Magnetic moments of Mg8FeCoO10 (Cm)

The starting structure is that of CoZn4O5 (P3m1), with the Co on one of its sites replaced by Fe, and Zn replaced by Mg.

Method
VASP relaxed the atoms and the lattice in PBE+U, with PBE PAW potentials (O, Mg, Fe_pv, Co), a 520 eV cutoff, Gaussian smearing of 0.05 eV, U = 5.3 eV on Fe d, U = 3.32 eV on Co d and 8×8×1 k-points along the computed cell's own vectors. r2SCAN was run once at that geometry, with no U, from the same starting spins. The spins are collinear and spin–orbit coupling is left out, so no moment has an orbital part. An atom's moment is the part within a sphere round it, so the atoms' moments needn't add up to the cell's. In a test, such moments on V to Ni lay typically 0.2 to 0.4 μB from measured ordered moments. In a test, a search of spin orders like the one below ended with antiparallel spins for three in four known antiferromagnets, and with parallel ones for seven in eight ferromagnets.

Computing times, on virtual CPUs of a shared Intel Xeon server
Method | k-points | Work | Runs | Total CPU time
PBE+U (VASP) | 8×8×1 | 1 cell of 20 atoms, relaxed | 27 | 13 h
r2SCAN (VASP) | 8×8×1 | 1 cell of 20 atoms, fixed geometry | 1 | 6.6 h
A total includes any relaxation, mostly from another method's geometry, and further runs for band edges, spin states, other properties or references, whose cells and meshes can differ.

The PBE+U formation energy is against the pure elements, each relaxed by the same method but with no U on Fe or Co. It includes the fitted corrections of Wang et al. (2021) that the Materials Project uses: −0.687 eV for each O, −2.256 eV for each Fe and −1.638 eV for each Co. In a test on known compounds, such values lay typically 0.05 eV per atom from measured enthalpies, and over 0.18 in one case of ten. It doesn't show whether the crystal is stable against other compounds.

Results
Net spin moment of the 20-atom cell: PBE+U gives 7.00 μB, r2SCAN gives 7.03 μB
Formation energy: PBE+U gives −2.669 eV/atom
Volume: PBE+U gives 12.28 Å³ per atom

In PBE+U the state given has parallel spins, and a gap at the computed k-points. Its spins started with sizes of 5 μB on Fe and 4 μB on Co. The crystal was first relaxed from a start with parallel spins, and one other pattern of signs was then tried at that geometry. The first state was taken further. The other had antiparallel spins that don't cancel, with a net moment of 1.02 μB for this cell, and lay within 1 meV per atom of Co or Fe of it, above or below. So small a difference leaves the true order open. While the symmetry was kept, the lowest of these states had partly filled d levels and no gap. So it was relaxed again with no symmetry, which lets the d orbitals fill otherwise. That lowered it by 49 meV per atom, and gave the structure and values here. The orders weren't compared again. Any distortions of under 0.02 Å were then averaged out. The crystal started in the space group P3m1 and ended in Cm. That change may belong to this one state at 0 K, and need not be seen in a sample.

Structure
The crystal is monoclinic, Cm (No. 8), with a = 5.759 Å, b = 3.310 Å, c = 25.770 Å, β = 90.4°. These and the sites are of the conventional cell, and the computed one has 20 atoms.

Element | Site | Position | Spin moment in PBE+U (μB) | Spin moment in r2SCAN (μB)
O | 2a | 0.0066, 0, 0.9767 | 0.13 | 0.18
O | 2a | 0.0006, 0, 0.7778 | 0.00 | 0.00
O | 2a | 0.9950, 0, 0.5793 | 0.00 | 0.00
O | 2a | 0.9894, 0, 0.3808 | 0.00 | 0.00
O | 2a | 0.0131, 0, 0.1761 | 0.09 | 0.19
O | 2a | 0.3361, 0, 0.8771 | 0.01 | 0.01
O | 2a | 0.3304, 0, 0.6786 | 0.00 | 0.00
O | 2a | 0.3248, 0, 0.4800 | 0.00 | 0.00
O | 2a | 0.3183, 0, 0.2822 | 0.03 | 0.05
O | 2a | 0.3418, 0, 0.0778 | 0.05 | 0.06
Mg | 2a | 0.0040, 0, 0.8990 | 0.00 | 0.00
Mg | 2a | 0.9983, 0, 0.7002 | 0.00 | 0.00
Mg | 2a | 0.9927, 0, 0.5016 | 0.00 | 0.00
Mg | 2a | 0.9864, 0, 0.3031 | 0.00 | 0.00
Mg | 2a | 0.0096, 0, 0.0983 | 0.00 | 0.00
Mg | 2a | 0.3340, 0, 0.7995 | 0.00 | 0.00
Mg | 2a | 0.3283, 0, 0.6009 | 0.00 | 0.00
Mg | 2a | 0.3227, 0, 0.4024 | 0.00 | 0.00
Fe | 2a | 0.3437, 0, 0.2018 | 3.72 | 3.59
Co | 2a | 0.3399, 0, 0.9999 | 2.70 | 2.64